Relaxed structures: Cu2ZnSiSe2Te2

In Cu2ZnSiSe2Te2, every Zn atom was replaced by Mg or Mn. Each began in the structure of Cu2ZnSiSe2Te2, and the atoms and the lattice relaxed within its symmetry.

Cu2ZnSiSe2Te2 (Fmm2), relaxed in PBEsol+U (VASP):
{"group": "Fmm2", "cell": {"a": 7.994, "b": 8.167, "c": 11.421}, "sites": [["Cu", "8b", 0.25, 0.25, 0.001], ["Se", "8d", 0.2364, 0, 0.6097], ["Si", "4a", 0, 0, 0.7306], ["Te", "8c", 0, 0.2436, 0.8651], ["Zn", "4a", 0, 0, 0.2288]]}

Cu2MgSiSe2Te2 (Fmm2), relaxed in PBEsol (our DFT code):
{"group": "Fmm2", "cell": {"a": 8.329, "b": 8.332, "c": 11.166}, "sites": [["Cu", "8b", 0.25, 0.25, 0.0013], ["Mg", "4a", 0, 0, 0.2172], ["Se", "8d", 0.2228, 0, 0.6068], ["Si", "4a", 0, 0, 0.7338], ["Te", "8c", 0, 0.2382, 0.872]]}

Cu2MgSiSe2Te2 (Fmm2), relaxed in r2SCAN (our DFT code):
{"group": "Fmm2", "cell": {"a": 8.345, "b": 8.392, "c": 11.296}, "sites": [["Cu", "8b", 0.25, 0.25, 0.0007], ["Mg", "4a", 0, 0, 0.2194], ["Se", "8d", 0.223, 0, 0.6088], ["Si", "4a", 0, 0, 0.7331], ["Te", "8c", 0, 0.237, 0.8698]]}

Cu2MgSiSe2Te2 (Fmm2), relaxed in PBEsol+U (VASP):
{"group": "Fmm2", "cell": {"a": 8.3, "b": 8.373, "c": 11.212}, "sites": [["Cu", "8b", 0.25, 0.25, 0.0014], ["Mg", "4a", 0, 0, 0.2195], ["Se", "8d", 0.2223, 0, 0.6068], ["Si", "4a", 0, 0, 0.7333], ["Te", "8c", 0, 0.2364, 0.8709]]}

Cu2MgSiSe2Te2 (Fmm2), relaxed in HISS (our DFT code):
{"group": "Fmm2", "cell": {"a": 8.321, "b": 8.42, "c": 11.324}, "sites": [["Cu", "8b", 0.25, 0.25, 0.0006], ["Mg", "4a", 0, 0, 0.2215], ["Se", "8d", 0.2215, 0, 0.611], ["Si", "4a", 0, 0, 0.7326], ["Te", "8c", 0, 0.2343, 0.8669]]}

Cu2MnSiSe2Te2 (Fmm2), spin-polarized, relaxed in PBEsol (our DFT code):
{"group": "Fmm2", "cell": {"a": 8.165, "b": 8.2, "c": 11.217}, "sites": [["Cu", "8b", 0.25, 0.25, 0.0019], ["Mn", "4a", 0, 0, 0.2174], ["Se", "8d", 0.2305, 0, 0.6098], ["Si", "4a", 0, 0, 0.7342], ["Te", "8c", 0, 0.2467, 0.8681]]}

Cu2MnSiSe2Te2 (Fmm2), spin-polarized, relaxed in r2SCAN (our DFT code):
{"group": "Fmm2", "cell": {"a": 8.269, "b": 8.311, "c": 11.32}, "sites": [["Cu", "8b", 0.25, 0.25, 0.0011], ["Mn", "4a", 0, 0, 0.2191], ["Se", "8d", 0.2265, 0, 0.6102], ["Si", "4a", 0, 0, 0.7334], ["Te", "8c", 0, 0.2413, 0.8681]]}

Cu2MnSiSe2Te2 (Fmm2), spin-polarized, relaxed in PBEsol+U (VASP):
{"group": "Fmm2", "cell": {"a": 8.261, "b": 8.323, "c": 11.234}, "sites": [["Cu", "8b", 0.25, 0.25, 0.0015], ["Mn", "4a", 0, 0, 0.2191], ["Se", "8d", 0.2242, 0, 0.6079], ["Si", "4a", 0, 0, 0.7335], ["Te", "8c", 0, 0.2392, 0.8698]]}

Cu2MnSiSe2Te2 (Fmm2), spin-polarized, relaxed in HISS (our DFT code):
{"group": "Fmm2", "cell": {"a": 8.289, "b": 8.385, "c": 11.355}, "sites": [["Cu", "8b", 0.25, 0.25, 0.0007], ["Mn", "4a", 0, 0, 0.2216], ["Se", "8d", 0.2227, 0, 0.6114], ["Si", "4a", 0, 0, 0.7327], ["Te", "8c", 0, 0.2357, 0.8663]]}
